Magnetic moments of Sr5Mn14B6C4 (Fmmm)

The starting structure is that of Sr5Rh14B10 (Fmmm), with Rh replaced by Mn, and the B on one of its sites replaced by C.

VASP relaxed the atoms and the lattice in PBE, with PBE PAW potentials (B, C, Mn_pv, Sr_sv), a 520 eV cutoff, Gaussian smearing of 0.1 eV and 6×6×6 k-points along the computed cell's own vectors. The spins are collinear and spin–orbit coupling is left out, so no moment has an orbital part. An atom's moment is the part within a sphere round it, so the atoms' moments needn't add up to the cell's. In a test, such moments on V to Ni lay typically 0.2 to 0.4 μB from measured ordered moments. In a test, a search of spin orders like the one below ended with antiparallel spins for three in four known antiferromagnets, and with parallel ones for seven in eight ferromagnets.

Computing times, on virtual CPUs of a shared server
Method | k-points | Work | Runs | Total CPU time
PBE (VASP) | 6×6×6 | 1 cell of 29 atoms, relaxed | 5 | 33 h
A total includes any relaxation, mostly from another method's geometry, and further runs for band edges, spin states, other properties or references, whose cells and meshes can differ.

The PBE formation energy is against the pure elements, each relaxed by the same method, and has no fitted corrections. In a test on known compounds, such values lay typically 0.05 eV per atom from measured enthalpies, and over 0.18 in one case of ten.

The crystal is orthorhombic (Fmmm). Its 29-atom cell in fractional coordinates:
a, b, c = 5.349, 5.449, 14.419 Å; α, β, γ = 84.78°, 100.69°, 119.4°
B 0.9678 0.3394 0.5961
B 0.0322 0.6606 0.4039
B 0.3716 0.3394 0.4039
B 0.6284 0.6606 0.5961
B 0.1654 0.3309 0
B 0.8346 0.6691 0
C 0.0637 0.3293 0.7981
C 0.9363 0.6707 0.2019
C 0.2656 0.3293 0.2019
C 0.7344 0.6707 0.7981
Mn 0.25 0.5 0.5
Mn 0.75 0.5 0.5
Mn 0.3502 0.5 0.7003
Mn 0.1498 0.5 0.2997
Mn 0.6498 0.5 0.2997
Mn 0.8502 0.5 0.7003
Mn 0.4471 0.5 0.8941
Mn 0.0529 0.5 0.1059
Mn 0.5529 0.5 0.1059
Mn 0.9471 0.5 0.8941
Mn 0.1482 0 0.2963
Mn 0.8518 0 0.7037
Mn 0.0523 0 0.1046
Mn 0.9477 0 0.8954
Sr 0.288 0 0.576
Sr 0.712 0 0.424
Sr 0.3963 0 0.7926
Sr 0.6037 0 0.2074
Sr 0.5 0 0

Spin moments in μB, in the same order of atoms:
PBE: −0.14 −0.14 −0.14 −0.14 −0.13 −0.13 −0.12 −0.12 −0.12 −0.12 1.60 1.60 1.84 1.84 1.84 1.84 1.83 1.83 1.83 1.83 2.14 2.14 1.80 1.80 −0.02 −0.02 −0.02 −0.02 −0.04

Property | Method and value
Net spin moment of the 29-atom cell | PBE gives 24.81 μB
Formation energy | PBE gives 0.067 eV/atom
Volume | PBE gives 12.41 Å³ per atom

In PBE the state given has parallel spins, and no gap or one of under 0.1 eV. Its spins started with sizes of 4 μB on Mn. The crystal was first relaxed from a start with parallel spins, and two other patterns of signs were then tried at that geometry. The first state is the one given. The nearest other had antiparallel spins that cancel, and lay 74 meV per atom of Mn above it. An order that wasn't tried may lie lower. The relaxation kept the symmetry of the atoms and their starting spins. Any distortions of under 0.02 Å were then averaged out.

As the formation energy is positive, the crystal is unstable against its elements in this method.